Relaxed structures: In5GaN4As2

In In5GaN4As2, one As atom in 6 was replaced by Si or Se. All runs used one cell of 36 atoms, in which the atoms and the lattice relaxed.

Si substituting for As in In5GaN4As2 (P31m), 1 in 6, spin-polarized, relaxed in PBEsol (VASP):
{"group": "R3", "cell": {"a": 11.183, "c": 18.145}, "sites": [["As", "3a", 0, 0, 0.1249], ["As", "3a", 0, 0, 0.4586], ["As", "9b", 0.0049, 0.6687, 0.4591], ["Ga", "9b", 0.0003, 0.3328, 0.339], ["In", "3a", 0, 0, 0.3163], ["In", "3a", 0, 0, 0.6526], ["In", "3a", 0, 0, 0.9821], ["In", "9b", 0.0006, 0.6668, 0.3165], ["In", "9b", 0.187, 0.4319, 0.5111], ["In", "9b", 0.1892, 0.4279, 0.1769], ["In", "9b", 0.1899, 0.428, 0.8432], ["N", "9b", 0.0004, 0.3349, 0.7822], ["N", "9b", 0.1962, 0.4303, 0.6307], ["N", "9b", 0.1964, 0.4299, 0.2959], ["N", "9b", 0.1979, 0.4319, 0.9631], ["Si", "3a", 0, 0, 0.7918]]}

Se substituting for As in In5GaN4As2 (P31m), 1 in 6, relaxed in PBEsol (VASP):
{"group": "R3", "cell": {"a": 11.245, "c": 18.08}, "sites": [["As", "3a", 0, 0, 0.1271], ["As", "3a", 0, 0, 0.4625], ["As", "9b", 0.0001, 0.662, 0.4589], ["Ga", "9b", 0.0003, 0.3339, 0.6721], ["In", "3a", 0, 0, 0.3186], ["In", "3a", 0, 0, 0.6413], ["In", "3a", 0, 0, 0.9849], ["In", "9b", 0.0014, 0.6667, 0.9822], ["In", "9b", 0.1857, 0.421, 0.5107], ["In", "9b", 0.1872, 0.4292, 0.8455], ["In", "9b", 0.1895, 0.4244, 0.1755], ["N", "9b", 0.0004, 0.3344, 0.4491], ["N", "9b", 0.1959, 0.4315, 0.2963], ["N", "9b", 0.1968, 0.4321, 0.9652], ["N", "9b", 0.198, 0.4346, 0.6294], ["Se", "3a", 0, 0, 0.7904]]}
